Relaxed structures: SrMg2Zn2

One point defect at a time was put into SrMg2Zn2: Zn vacancy; Sr-on-Zn antisite; N interstitial. The perfect cell has 25 atoms. Its lattice was held, and the atoms relaxed.

A neutral Zn vacancy in SrMg2Zn2 (I4/mmm), 25-atom cell, relaxed in r2SCAN:
{"group": "I4", "cell": {"a": 9.97, "c": 12.08}, "sites": [["Mg", "4b", 0, 0.5, 0.1501], ["Mg", "8c", 0.0995, 0.7992, 0.6457], ["Mg", "8c", 0.1007, 0.7963, 0.153], ["Sr", "2a", 0, 0, 0.398], ["Sr", "8c", 0.0975, 0.2974, 0.9004], ["Zn", "2a", 0, 0, 0.0171], ["Zn", "8c", 0.1004, 0.301, 0.5035], ["Zn", "8c", 0.1026, 0.3021, 0.2945]]}

A neutral Zn vacancy in SrMg2Zn2 (I4/mmm), 25-atom cell, relaxed in PBEsol:
{"group": "I4", "cell": {"a": 9.883, "c": 12.002}, "sites": [["Mg", "4b", 0, 0.5, 0.1504], ["Mg", "8c", 0.0994, 0.7999, 0.6475], ["Mg", "8c", 0.1001, 0.7981, 0.1521], ["Sr", "2a", 0, 0, 0.3991], ["Sr", "8c", 0.098, 0.2987, 0.9003], ["Zn", "2a", 0, 0, 0.0081], ["Zn", "8c", 0.1009, 0.301, 0.5039], ["Zn", "8c", 0.1019, 0.301, 0.2953]]}

A neutral Sr-on-Zn antisite in SrMg2Zn2 (I4/mmm), 25-atom cell, relaxed in r2SCAN:
{"group": "I4", "cell": {"a": 9.97, "c": 12.08}, "sites": [["Mg", "4b", 0, 0.5, 0.149], ["Mg", "8c", 0.0971, 0.7934, 0.6336], ["Mg", "8c", 0.1001, 0.7854, 0.1547], ["Sr", "2a", 0, 0, 0.3903], ["Sr", "2a", 0, 0, 0.8315], ["Sr", "8c", 0.1038, 0.3235, 0.9021], ["Zn", "2a", 0, 0, 0.0649], ["Zn", "8c", 0.1101, 0.3004, 0.4979], ["Zn", "8c", 0.1175, 0.307, 0.2905]]}

A neutral Sr-on-Zn antisite in SrMg2Zn2 (I4/mmm), 25-atom cell, relaxed in PBEsol:
{"group": "I4", "cell": {"a": 9.883, "c": 12.002}, "sites": [["Mg", "4b", 0, 0.5, 0.1496], ["Mg", "8c", 0.0982, 0.7924, 0.6326], ["Mg", "8c", 0.0988, 0.7871, 0.1563], ["Sr", "2a", 0, 0, 0.3918], ["Sr", "2a", 0, 0, 0.8246], ["Sr", "8c", 0.1031, 0.3226, 0.9025], ["Zn", "2a", 0, 0, 0.0573], ["Zn", "8c", 0.1104, 0.302, 0.4987], ["Zn", "8c", 0.1175, 0.3065, 0.2917]]}

A neutral N interstitial in SrMg2Zn2 (I4/mmm), 25-atom cell, relaxed in r2SCAN:
{"group": "I4", "cell": {"a": 9.97, "c": 12.08}, "sites": [["Mg", "4b", 0, 0.5, 0.1495], ["Mg", "8c", 0.096, 0.8081, 0.6405], ["Mg", "8c", 0.0996, 0.7992, 0.1513], ["N", "2a", 0, 0, 0.6414], ["Sr", "2a", 0, 0, 0.411], ["Sr", "8c", 0.1043, 0.3029, 0.8993], ["Zn", "2a", 0, 0, 0.0058], ["Zn", "2a", 0, 0, 0.8042], ["Zn", "8c", 0.104, 0.3101, 0.5003], ["Zn", "8c", 0.1072, 0.304, 0.2915]]}

A neutral N interstitial in SrMg2Zn2 (I4/mmm), 25-atom cell, relaxed in PBEsol:
{"group": "I4", "cell": {"a": 9.883, "c": 12.002}, "sites": [["Mg", "4b", 0, 0.5, 0.1499], ["Mg", "8c", 0.0971, 0.8064, 0.6405], ["Mg", "8c", 0.0994, 0.7997, 0.1514], ["N", "2a", 0, 0, 0.6389], ["Sr", "2a", 0, 0, 0.4123], ["Sr", "8c", 0.1041, 0.3024, 0.8989], ["Zn", "2a", 0, 0, 0.0047], ["Zn", "2a", 0, 0, 0.8029], ["Zn", "8c", 0.1037, 0.3104, 0.5003], ["Zn", "8c", 0.1065, 0.3038, 0.2924]]}
